Relaxed structures: MgZr2N3

In MgZr2N3, one Mg atom in 8 was replaced by Zn or Cd. All runs used one cell of 48 atoms, in which the atoms and the lattice relaxed.

MgZr2N3 (Pnma), relaxed in PBEsol:
{"group": "Pnma", "cell": {"a": 6.363, "b": 4.504, "c": 9.532}, "sites": [["Mg", "4c", 0.1205, 0.25, 0.0812], ["N", "4c", 0.1224, 0.75, 0.7499], ["N", "4c", 0.1259, 0.75, 0.4171], ["N", "4c", 0.1295, 0.75, 0.0862], ["Zr", "4c", 0.1239, 0.25, 0.7532], ["Zr", "4c", 0.1277, 0.25, 0.4169]]}

MgZr2N3 (Pnma), relaxed in HSE06:
{"group": "Pnma", "cell": {"a": 6.373, "b": 4.514, "c": 9.539}, "sites": [["Mg", "4c", 0.1203, 0.25, 0.0814], ["N", "4c", 0.1215, 0.75, 0.75], ["N", "4c", 0.1257, 0.75, 0.4166], ["N", "4c", 0.1299, 0.75, 0.0865], ["Zr", "4c", 0.1245, 0.25, 0.754], ["Zr", "4c", 0.1273, 0.25, 0.4171]]}

Zn substituting for Mg in MgZr2N3 (Pnma), 1 in 8, relaxed in r2SCAN:
48
Lattice="-6.4011 4.5286 0.001 6.4011 4.5286 -0.001 0.0015 -4.5286 -9.5824" pbc="T T T"
N -0.823 -3.396 -8.752
Zr -4.012 -1.131 -8.79
Mg -0.766 -1.131 -8.803
Zr 2.389 -1.133 -8.791
N -4.005 1.132 -8.786
N -0.827 1.132 -8.756
N 2.398 1.132 -8.789
Mg -0.766 3.395 -8.803
N -2.419 -1.13 -7.181
N 0.782 -1.132 -7.188
Zr -5.611 1.132 -7.225
Zr 0.805 1.132 -7.228
N -2.419 3.395 -7.181
N 0.782 3.396 -7.188
Zr -2.399 1.132 -7.149
Zr 3.997 1.132 -7.15
Zr -0.82 -1.124 -5.582
N -4.038 1.132 -5.624
N -0.779 1.132 -5.609
N 2.375 1.132 -5.618
Mg -3.973 3.399 -5.572
Zr -0.82 3.388 -5.582
Mg 2.428 3.394 -5.573
N -0.806 5.661 -5.584
N 0.809 -1.133 -3.998
Zn -2.517 1.132 -4.035
Zr 0.816 1.132 -3.992
Mg 3.969 1.132 -4.015
N -2.375 3.403 -3.971
N 0.809 3.398 -3.998
N 4.026 3.39 -3.972
Zr 0.809 5.661 -3.989
N -0.751 1.132 -2.369
N 2.427 1.132 -2.4
Zr -3.992 3.394 -2.431
Zr -0.791 3.383 -2.358
Zr 2.409 3.399 -2.432
Zr 5.61 3.41 -2.359
N -0.78 5.661 -2.396
N 2.401 5.661 -2.375
Mg 0.781 1.132 -0.773
N -2.388 3.396 -0.794
N 0.831 3.397 -0.824
N 4.013 3.397 -0.795
Zr -2.378 5.661 -0.801
Mg 0.766 5.661 -0.776
Zr 4.025 5.661 -0.796
N 0.831 7.924 -0.824

Zn substituting for Mg in MgZr2N3 (Pnma), 1 in 8, relaxed in PBEsol:
48
Lattice="-6.3658 4.5016 0.0014 6.3658 4.5016 -0.0014 0.0021 -4.5016 -9.532" pbc="T T T"
Mg -0.762 -1.124 -8.757
Mg -0.762 3.375 -8.757
N -0.818 -3.376 -8.707
Zr -3.988 -1.124 -8.742
Zr 2.378 -1.127 -8.743
N -3.979 1.125 -8.739
N -0.823 1.125 -8.71
N 2.389 1.125 -8.743
Zr -5.579 1.125 -7.181
Zr 0.803 1.125 -7.186
N -2.401 -1.123 -7.146
N 0.782 -1.125 -7.148
Zr -2.385 1.125 -7.115
Zr 3.976 1.125 -7.118
N -2.401 3.374 -7.146
N 0.782 3.376 -7.148
Zr -0.812 -1.118 -5.554
N -4.015 1.125 -5.594
N -0.771 1.125 -5.579
N 2.362 1.125 -5.588
Zr -0.812 3.368 -5.554
N -0.798 5.627 -5.555
Mg -3.95 3.378 -5.541
Mg 2.416 3.375 -5.543
N 0.802 -1.127 -3.976
Zn -2.501 1.125 -4.01
Zr 0.809 1.125 -3.972
Mg 3.948 1.125 -3.995
N 0.802 3.377 -3.976
N 4.005 3.372 -3.951
Zr 0.804 5.627 -3.968
N -2.361 3.381 -3.95
N -0.754 1.125 -2.362
N 2.409 1.125 -2.385
Zr -3.971 3.373 -2.413
Zr -0.787 3.364 -2.352
Zr 2.395 3.38 -2.414
Zr 5.578 3.389 -2.353
N -0.781 5.627 -2.387
N 2.383 5.627 -2.359
Mg 0.777 1.125 -0.769
N -2.379 3.376 -0.791
N 0.826 3.377 -0.821
N 3.987 3.377 -0.793
Zr -2.368 5.627 -0.796
Mg 0.761 5.627 -0.77
Zr 4 5.627 -0.793
N 0.826 7.877 -0.821

Zn substituting for Mg in MgZr2N3 (Pnma), 1 in 8, relaxed in HSE06:
48
Lattice="-6.3768 4.5117 0.0009 6.3768 4.5117 -0.0009 0.0013 -4.5117 -9.5412" pbc="T T T"
Zr -3.992 -1.126 -8.753
Mg -0.762 -1.127 -8.764
Zr 2.385 -1.129 -8.754
Mg -0.762 3.383 -8.764
N -0.825 -3.384 -8.71
N -3.986 1.128 -8.743
N -0.828 1.128 -8.714
N 2.393 1.128 -8.745
N -2.411 -1.126 -7.152
N 0.777 -1.127 -7.155
Zr -5.584 1.128 -7.197
Zr 0.806 1.128 -7.2
N -2.411 3.382 -7.152
N 0.777 3.383 -7.155
Zr -2.386 1.128 -7.116
Zr 3.987 1.128 -7.117
Zr -0.812 -1.121 -5.558
N -4.027 1.128 -5.605
N -0.771 1.128 -5.592
N 2.362 1.128 -5.599
Zr -0.812 3.377 -5.558
N -0.797 5.64 -5.567
Mg -3.957 3.386 -5.549
Mg 2.42 3.382 -5.55
N 0.801 -1.129 -3.975
Zn -2.494 1.128 -4.008
Zr 0.809 1.128 -3.975
Mg 3.953 1.128 -3.997
N -2.362 3.392 -3.95
N 0.801 3.385 -3.975
N 4.014 3.376 -3.951
Zr 0.803 5.64 -3.972
N -0.751 1.128 -2.364
N 2.417 1.128 -2.388
Zr -3.982 3.382 -2.422
Zr 2.394 3.386 -2.423
N -0.776 5.64 -2.388
N 2.393 5.64 -2.364
Zr -0.793 3.373 -2.346
Zr 5.584 3.395 -2.347
Mg 0.776 1.128 -0.771
N -2.384 3.384 -0.796
N 0.83 3.384 -0.824
N 3.993 3.384 -0.797
Zr -2.376 5.64 -0.797
Mg 0.762 5.64 -0.773
Zr 4.003 5.64 -0.794
N 0.83 7.895 -0.824

Cd substituting for Mg in MgZr2N3 (Pnma), 1 in 8, relaxed in r2SCAN:
48
Lattice="-6.4214 4.5416 -0.0001 6.4214 4.5416 0.0001 -0.0001 -4.5416 -9.6113" pbc="T T T"
N -0.843 -3.406 -8.778
Zr -4.023 -1.134 -8.82
Mg -0.77 -1.134 -8.831
Zr 2.398 -1.137 -8.82
N -4.018 1.135 -8.816
N -0.835 1.135 -8.783
N 2.41 1.135 -8.812
Mg -0.77 3.405 -8.831
Zr -5.63 1.135 -7.261
Zr 0.81 1.135 -7.26
N -2.43 -1.13 -7.2
N 0.778 -1.134 -7.217
Zr -2.406 1.135 -7.192
Zr 4.008 1.135 -7.172
N -2.43 3.401 -7.2
N 0.778 3.404 -7.217
N -4.106 1.135 -5.7
N -0.736 1.135 -5.676
Zr -0.816 -1.146 -5.606
N 2.374 1.135 -5.644
Mg -3.995 3.421 -5.6
Zr -0.816 3.417 -5.606
Mg 2.426 3.392 -5.6
N -0.799 5.677 -5.614
N 0.812 -1.137 -4.009
Cd -2.469 1.135 -4.033
Zr 0.833 1.135 -4.002
Mg 3.981 1.135 -4.024
N 4.045 3.311 -3.979
N 0.812 3.408 -4.009
N -2.376 3.501 -3.979
Zr 0.802 5.677 -3.995
N 2.425 1.135 -2.397
Zr -4.014 3.416 -2.427
Zr -0.79 3.408 -2.355
Zr 2.408 3.396 -2.427
Zr 5.631 3.404 -2.355
N -0.777 5.677 -2.394
N -0.719 1.135 -2.343
N 2.35 5.677 -2.318
Mg 0.782 1.135 -0.772
N -2.397 3.404 -0.796
N 0.831 3.403 -0.82
N 4.025 3.408 -0.796
Zr -2.392 5.677 -0.806
Mg 0.768 5.677 -0.774
Zr 4.032 5.677 -0.786
N 0.831 7.951 -0.82

Cd substituting for Mg in MgZr2N3 (Pnma), 1 in 8, relaxed in PBEsol:
48
Lattice="-6.3858 4.5141 0.0002 6.3858 4.5141 -0.0002 0.0002 -4.5141 -9.5593" pbc="T T T"
Zr -3.999 -1.127 -8.771
Mg -0.767 -1.127 -8.784
Zr 2.387 -1.13 -8.771
N -3.992 1.129 -8.767
N 2.401 1.129 -8.765
Mg -0.767 3.384 -8.784
N -0.837 -3.386 -8.731
N -0.831 1.129 -8.735
N -2.412 -1.123 -7.164
N 0.778 -1.127 -7.176
Zr -5.601 1.129 -7.218
Zr -2.392 1.129 -7.155
Zr 0.809 1.129 -7.217
N -2.412 3.38 -7.164
N 0.778 3.384 -7.176
Zr 3.987 1.129 -7.138
N -4.083 1.129 -5.668
Zr -0.808 -1.137 -5.577
N -0.729 1.129 -5.643
N 2.361 1.129 -5.613
Mg -3.972 3.398 -5.568
Zr -0.808 3.394 -5.577
Mg 2.414 3.373 -5.568
N -0.792 5.643 -5.583
N 0.805 -1.13 -3.987
Cd -2.459 1.129 -4.011
Zr 0.825 1.129 -3.981
Mg 3.959 1.129 -4.003
N 4.024 3.293 -3.957
N 0.805 3.387 -3.987
N -2.362 3.478 -3.957
Zr 0.797 5.643 -3.974
N 2.408 1.129 -2.383
Zr -3.991 3.393 -2.409
Zr 2.395 3.378 -2.41
N -0.777 5.643 -2.384
N -0.718 1.129 -2.331
Zr -0.787 3.387 -2.349
Zr 5.599 3.385 -2.349
N 2.333 5.643 -2.304
Mg 0.781 1.129 -0.766
N -2.387 3.384 -0.793
N 0.828 3.383 -0.817
N 3.999 3.387 -0.793
Zr -2.381 5.643 -0.801
Mg 0.76 5.643 -0.766
Zr 4.007 5.643 -0.784
N 0.828 7.902 -0.817

Cd substituting for Mg in MgZr2N3 (Pnma), 1 in 8, relaxed in HSE06:
48
Lattice="-6.3969 4.5236 -0.0005 6.3969 4.5236 0.0005 -0.0007 -4.5236 -9.5701" pbc="T T T"
Zr -4.001 -1.131 -8.784
Mg -0.766 -1.13 -8.792
Zr 2.396 -1.131 -8.784
N -4 1.131 -8.772
N 2.403 1.131 -8.768
Mg -0.766 3.392 -8.792
N -0.843 -3.393 -8.735
N -0.836 1.131 -8.74
N -2.421 -1.125 -7.171
N 0.773 -1.13 -7.183
Zr -5.604 1.131 -7.233
Zr -2.392 1.131 -7.161
Zr 0.811 1.131 -7.231
N -2.421 3.387 -7.171
N 0.773 3.392 -7.183
Zr 3.998 1.131 -7.14
N -4.092 1.131 -5.678
N -0.731 1.131 -5.657
Zr -0.81 -1.14 -5.58
N 2.36 1.131 -5.624
Mg -3.98 3.407 -5.578
Zr -0.81 3.402 -5.58
Mg 2.417 3.378 -5.577
N -0.789 5.655 -5.597
N 0.803 -1.134 -3.986
Cd -2.462 1.131 -4.018
Zr 0.825 1.131 -3.983
Mg 3.965 1.131 -4.006
N 4.034 3.3 -3.959
N 0.803 3.396 -3.986
N -2.363 3.485 -3.959
Zr 0.796 5.655 -3.977
N 2.417 1.131 -2.386
Zr -4.003 3.405 -2.419
Zr 2.394 3.38 -2.418
N -0.773 5.655 -2.387
N -0.716 1.131 -2.337
Zr -0.792 3.395 -2.342
Zr 5.604 3.391 -2.342
N 2.345 5.655 -2.31
Mg 0.778 1.131 -0.768
N -2.391 3.391 -0.797
N 0.831 3.39 -0.82
N 4.006 3.394 -0.796
Zr -2.388 5.655 -0.803
Mg 0.763 5.655 -0.771
Zr 4.01 5.655 -0.784
N 0.831 7.919 -0.82
